Crystal record: Ge2ZnO2Cl2 (C2/m)

Ge2ZnO2Cl2 was modelled from Sn2ZnO2Cl2 (C2/m) by replacing Sn by Ge.

Method
We optimised the atoms and lattice with plane-wave r2SCAN+rVV10 in VASP, keeping the symmetry. We then ran the hybrid HSE06 (VASP) and RPA@r2SCAN (VASP) on the result. For comparison we relaxed it with rev-vdW-DF2 (VASP).

Computing times, on virtual CPUs of a shared Intel Xeon server
Method | k-points | One run
r2SCAN+rVV10 (VASP) | 7×7×7 | 3.2 min on 8 CPUs
rev-vdW-DF2 (VASP) | 7×7×7 | 2.4 min on 2 CPUs
r2SCAN (VASP) | 7×7×7 | 6.6 min on 2 CPUs
TASK (VASP) | 7×7×7 | 3.5 min on 4 CPUs
HSE06 (VASP) | 4×4×4 | 3.8 min on 16 CPUs
RPA@r2SCAN (VASP) | n/a | 74 min on 16 CPUs
One run is the wall time to compute the 7-atom cell from scratch, at fixed geometry with those k-points, plus any analysis of its bands, orbitals and charges, which differs between methods. The RPA's time for a cell covers about twenty starts of its program, on the primitive cell and several k-meshes, which count as one run.

The RPA's numerical error is about 5 meV per atom in a crystal with a clear gap and 15 in one without, or at times three times that, so it doesn't resolve smaller differences.

Properties
Property | Method and value
Band gap (eV) | r2SCAN+rVV10 gives 2.70, HSE06 gives 3.38, rev-vdW-DF2 gives 2.47
Formation energy (eV/atom) | r2SCAN+rVV10 gives −1.286, rev-vdW-DF2 gives −1.269, RPA@r2SCAN gives −1.231
Volume per atom (Å³) | r2SCAN+rVV10 gives 17.30, rev-vdW-DF2 gives 17.56
Harmonic-mean electron mass (m_e) | r2SCAN+rVV10 gives 0.634, rev-vdW-DF2 gives 0.593
Harmonic-mean hole mass (m_e) | r2SCAN+rVV10 gives 1.73, rev-vdW-DF2 gives 1.46

In r2SCAN+rVV10 the gap is indirect; the valence edge is mainly O p and Ge s; the conduction edge is mainly Ge p.

Structure
{"space_group": "C2/m (No. 12)", "abc_angstrom": [11.734, 3.387, 7.526], "angles": [90, 125.94, 90], "sites": [["O", "4i", 0.1971, 0, 0.0594], ["Cl", "4i", 0.5776, 0, 0.2818], ["Zn", "2a", 0, 0, 0], ["Ge", "4i", 0.1823, 0, 0.7841]]}

Zn has 4 Cl at 2.43 and 2 O at 2.08 Å; Ge has 3 O at 1.97 to 2.07 Å.